Crystal record: BeZnC2N4 (C222)

BeZnC2N4 was derived from BeCN2 (I-4m2) by replacing 50% of the Be by Mg in an ordered pattern, then replacing Mg by Zn.

Structure relaxed by PBEsol in the program VASP. Also run on that structure: the hybrid HSE06 (VASP). Relaxed separately: the machine-learned potential PET-OMAD-S.

Computing times, on virtual CPUs of a shared AMD EPYC server
Method | k-points | One run
PBEsol (VASP) | 9×9×8 | 3.8 min on 1 CPU
mTASK (VASP) | 9×9×8 | 7.3 min on 2 CPUs
HSE06 (VASP) | 8×8×8 | 26 min on 16 CPUs
DD-r2SCANH (VASP) | 5×5×4 | 5.3 min on 16 CPUs
HSE06+BSE (VASP) | 7×7×7 | 38 min on 16 CPUs
PET-OMAD-S | n/a | under 1 s on 1 CPU
One run is the wall time to compute the 8-atom cell from scratch, at fixed geometry with those k-points, plus any analysis of its bands, orbitals and charges, which differs between methods. HSE06 (VASP) takes its exact exchange from every second k-point along each axis. One run of DD-r2SCANH (VASP) leaves out the run for its permittivity. The time of a method with +BSE in its name includes its semilocal bands and screening, but not the run whose gap it borrows.

The formation energy's elemental references include diamond-cubic C.

The crystal is orthorhombic (C222). Its primitive cell in JSON:
{"lattice_angstrom": [[-1.5813, -1.5813, 4.4248], [-1.5813, -1.5813, -4.4248], [3.164, -3.164, 0.0]], "species": ["Zn", "Be", "C", "C", "N", "N", "N", "N"], "fractional": [[0.0, 0.0, 0.0], [0.5, 0.5, 0.5], [0.0, 0.5, 0.2785], [0.5, 0.0, 0.7215], [0.8365, 0.6133, 0.2763], [0.3867, 0.1635, 0.7237], [0.1635, 0.3867, 0.2763], [0.6133, 0.8365, 0.7237]]}

Be has 4 N at 1.73 Å; Zn has 4 N at 2.00 Å.

Property | PBEsol | HSE06 | PET-OMAD-S
Band gap (eV) | 3.04 | 4.46 | n/a
Formation energy (eV/atom) | −0.328 | n/a | −0.331
Volume per atom (Å³) | 11.07 | n/a | 11.05
Bulk modulus (GPa) | 105 | n/a | 102
Shear modulus (GPa) | 28 | n/a | 27

In PBEsol the gap is indirect; the valence edge is mainly N p; the conduction edge is mainly Zn s, C p and N s. Excitons were added by the Bethe-Salpeter equation (HSE06+BSE, in VASP), on r2SCAN bands moved rigidly to the gap of HSE06. In tests, such excitons' binding energies lay 10 to 90% above those of published calculations. The ions are held still. In a polar crystal their screening weakens the real binding, at times severalfold if it is well under 1 eV. The equation's k-mesh and limited bands can put its refractive index 5% off, or 10% near the absorption edge. HSE06's gap is often 1 to 3 eV too narrow in a wide-gap crystal, and about 1 eV in a thin film, which puts the excitons too low by as much, and an index up to 15% too high. In HSE06+BSE, the lowest direct exciton's binding energy is 0.90 eV and the mean refractive index at 589 nm is 2.00. The binding energy counts from the smallest direct gap, and that exciton is dark or weak.

At 0 K, PBEsol finds no imaginary vibration at the zone centre.